Rb2TeCl6 (I4/m)

This crystal was built from Rb2TeBr6 (I4/m) by replacing Br by Cl.

How was it computed?
We optimised the atoms and lattice with plane-wave r2SCAN in our DFT code, keeping the symmetry. We then ran the hybrid HSE06 (VASP) on the result. For comparison we relaxed it with PBEsol (our DFT code).

Computing times, on virtual CPUs of a shared AMD EPYC server
Method | k-points | One run
r2SCAN (our DFT code) | 5×5×5 | 47 s on 1 CPU
PBEsol (our DFT code) | 5×5×5 | 32 s on 1 CPU
r2SCAN+D3(BJ)-ATM (our DFT code) | 5×5×5 | 27 s on 1 CPU
HSE06 (VASP) | 3×3×3 | not given
DD-RSH-CAM+SOC (our DFT code) | 3×3×3 | 3 min on 4 CPUs
One run is the wall time to compute the 9-atom cell from scratch, at fixed geometry with those k-points, plus any analysis of its bands, orbitals and charges, which differs between methods. One run of DD-RSH-CAM+SOC (our DFT code) leaves out the run for its permittivity.

Spin-orbit coupling is left out of the properties listed below, though the crystal holds Te.

Where are the atoms?
data_Rb2TeCl6
_symmetry_space_group_name_H-M 'I4/m'
_symmetry_Int_Tables_number 87
_cell_length_a 7.283
_cell_length_b 7.283
_cell_length_c 10.339
_cell_angle_alpha 90
_cell_angle_beta 90
_cell_angle_gamma 90
loop_
_atom_site_label
_atom_site_fract_x
_atom_site_fract_y
_atom_site_fract_z
Cl1 0 0 0.2467
Cl2 0.2346 0.2599 0
Rb1 0 0.5 0.25
Te1 0 0 0

What is known of its stability?
At 0 K, r2SCAN finds no imaginary vibration at the zone centre, though the machine-learned potential SevenNet-l3i5 finds a vibration that is very soft or unstable.

What does the calculation predict?
Property | r2SCAN | HSE06 | PBEsol
Band gap (eV) | 2.78 | 3.30 | 2.54
Formation energy (eV/atom) | −1.488 | n/a | −1.351
Volume per atom (Å³) | 30.47 | n/a | 29.82
Mean static permittivity | 8.1 | n/a | 8.7
Bulk modulus (GPa) | n/a | n/a | 11

In r2SCAN the gap is indirect; the valence edge is mainly Cl p; the conduction edge is mainly Te p and Cl p. The hybrid DD-RSH-CAM+SOC in our DFT code disagrees on the band gap, giving 4.41 eV. Local-orbital LDA in the program CP2K disagrees on the volume per atom, giving 27.05 Å³.